Trigonal Na3Ag2Cl5 from first principles

The starting structure is that of NaCl (Fm-3m), with 2/5 of the Na replaced by Ag in one ordered arrangement.

Method
VASP relaxed the cell in PBE, with PBE PAW potentials (Na_pv, Cl, Ag), a 450 eV cutoff, Gaussian smearing of 0.02 eV. A copy was also relaxed with the machine-learned potential PET-MAD-S 1.6.

Computing times, on virtual CPUs of a shared server
Method | k-points | One run
PBE (VASP) | 7×7×7 | 4.9 min on 2 CPUs
PET-MAD-S 1.6 | n/a | under 1 s on 1 CPU
One run is the wall time to compute the 10-atom cell from scratch, at fixed geometry with those k-points, plus any analysis of its bands, orbitals and charges, which differs between methods.

Structure
The crystal is trigonal (R-3m). Its primitive cell in POSCAR format:
Na3Ag2Cl5
1.0
2.0156 3.4912 0
4.0314 -0.0001 -0.0001
-2.0154 -1.1639 -16.0813
Na Cl Ag
3 5 2
Direct
0.2993 0.2993 0.898
0.7007 0.7007 0.102
0.5 0.5 0.5
0 0 0
0.401 0.4009 0.203
0.7996 0.7996 0.3989
0.2004 0.2004 0.6011
0.599 0.5991 0.797
0.1003 0.1003 0.3009
0.8997 0.8997 0.6991

Na has 6 Cl at 2.84 to 2.85 Å; Ag has 6 Cl at 2.81 Å.

Stability
At 0 K, PBE finds no imaginary vibration at the zone centre.

Properties
Property | PBE | PET-MAD-S 1.6
Band gap (eV) | 2.65 | n/a
Formation energy (eV/atom) | −1.274 | −1.522
Volume per atom (Å³) | 22.63 | 21.89
Bulk modulus (GPa) | 30 | 35
Harmonic-mean electron mass (m_e) | 0.393 | n/a
Shear modulus (GPa) | 9 | 13
Highest TO phonon at Γ (cm⁻¹) | 232 | 240

In PBE the gap is direct; the valence edge is mainly Ag d and Cl p; the conduction edge is mainly Ag s and Cl s.